Computed properties of Cu3AgO4 (Fmmm)

Cu3AgO4 was built from AgO (C2/c) by replacing 75% of the Ag by Cu in an ordered pattern.

How was it computed?
We optimised the atoms and lattice with plane-wave r2SCAN, keeping the symmetry. For comparison we relaxed it with the hybrid HSE06, PBEsol and the machine-learned potential SevenNet-0.

Computing times, on virtual CPUs of a shared AMD EPYC server
Method | k-points | One run
r2SCAN | 9×9×9 | 83 s on 1 CPU
PBEsol | 9×9×9 | 44 s on 1 CPU
r2SCAN (second run) | 9×9×9 | 49 s on 1 CPU
HSE06 | 7×7×7 | 68 s on 4 CPUs
SevenNet-0 | n/a | under 1 s on 1 CPU
PBEsol+DMFT (w2dynamics) | 8×8×8 | not given
One run is the wall time to compute the 8-atom cell from scratch, at fixed geometry with those k-points, plus any analysis of its bands, orbitals and charges, which differs between methods. DMFT's k-points and times are for primitive cells, which can have fewer atoms, and one run covers its bands and all the iterations of its loop.

HSE06 tends to make a metal's bands too wide and its moments too large, so a GGA is often nearer to measurement. The density of states is a broadened average over interpolated bands, and can be 20% or more from the value at the Fermi level itself.

Where are the atoms?
Orthorhombic, Fmmm (No. 69), with a = 5.701 Å, b = 6.384 Å, c = 10.267 Å
O 16m (0, 0.280, 0.1288)
Cu 8f (1/4, 1/4, 1/4), 4b (0, 0, 1/2)
Ag 4a (0, 0, 0)

What does the calculation predict?
Formation energy (eV/atom): r2SCAN gives −0.584, HSE06 gives −0.289, PBEsol gives −0.491, SevenNet-0 gives −0.495
Volume per atom (Å³): r2SCAN gives 11.68, HSE06 gives 11.89, PBEsol gives 11.54, SevenNet-0 gives 12.10
Bulk modulus (GPa): r2SCAN gives 150, HSE06 gives 137, PBEsol gives 151, SevenNet-0 gives 128
Density of states within 0.4 eV of E_F (states/eV per atom): r2SCAN gives 0.50, HSE06 gives 0.27, PBEsol gives 0.53
Shear modulus (GPa): r2SCAN gives 19, HSE06 gives 18, PBEsol gives 21, SevenNet-0 gives 18
Debye temperature from elasticity (K): r2SCAN gives 258, HSE06 gives 248, PBEsol gives 266, SevenNet-0 gives 251

It has no band gap in r2SCAN, and the states at the Fermi level are mainly O p and Cu d. It has none in HSE06 either. Dynamical mean-field theory (PBEsol+DMFT in w2dynamics; U = 9.4 eV and J = 0.98 eV on Cu d; a static U of 8 eV on O p) describes the paramagnet at 600 K. Such results depend on U and J, and some true Mott insulators stay metals. The paramagnet is a metal whose quasiparticles are damped, so its mass enhancement is rough. It has a mass enhancement of 5.0 and unscreened d moments of up to 0.7 μB.

What is known of its stability?
At 0 K, PBEsol finds no imaginary vibration at the zone centre. Its r2SCAN energy of mixing from AgO and CuO in the P42/mmc structure is −12 meV/atom.